Relaxed structures: Rh

The outermost plane of Rh on both faces of a (111) film of Rh was replaced by Pd, Ir or Au. The film has 5 atoms in its cell. They relaxed, at the in-plane lattice that an earlier step gave it.

A (111) film of Rh, about 11 Å thick, relaxed in PBEsol (VASP):
5
Lattice="2.6804 0 0 -1.3402 2.3213 0 0 0 21.7563" pbc="T T F"
Rh 0 1.548 6.567
Rh 1.34 0.774 8.702
Rh 0 0 10.878
Rh 0 1.548 13.054
Rh 1.34 0.774 15.19

A (111) film of Rh, about 11 Å thick, with Pd for the outermost Rh, relaxed in PBEsol (VASP):
5
Lattice="2.6804 0 0 -1.3402 2.3213 0 0 0 21.6691" pbc="T T F"
Pd 0 1.548 6.462
Rh 1.34 0.774 8.706
Rh 0 0 10.835
Rh 0 1.548 12.964
Pd 1.34 0.774 15.207

A (111) film of Rh, about 11 Å thick, with Ir for the outermost Rh, relaxed in PBEsol (VASP):
5
Lattice="2.6804 0 0 -1.3402 2.3213 0 0 0 21.6691" pbc="T T F"
Ir 0 1.548 6.498
Rh 1.34 0.774 8.651
Rh 0 0 10.835
Rh 0 1.548 13.018
Ir 1.34 0.774 15.171

A (111) film of Rh, about 11 Å thick, with Au for the outermost Rh, relaxed in PBEsol (VASP):
5
Lattice="2.6804 0 0 -1.3402 2.3213 0 0 0 21.6691" pbc="T T F"
Au 0 1.548 6.277
Rh 1.34 0.774 8.699
Rh 0 0 10.835
Rh 0 1.548 12.97
Au 1.34 0.774 15.392
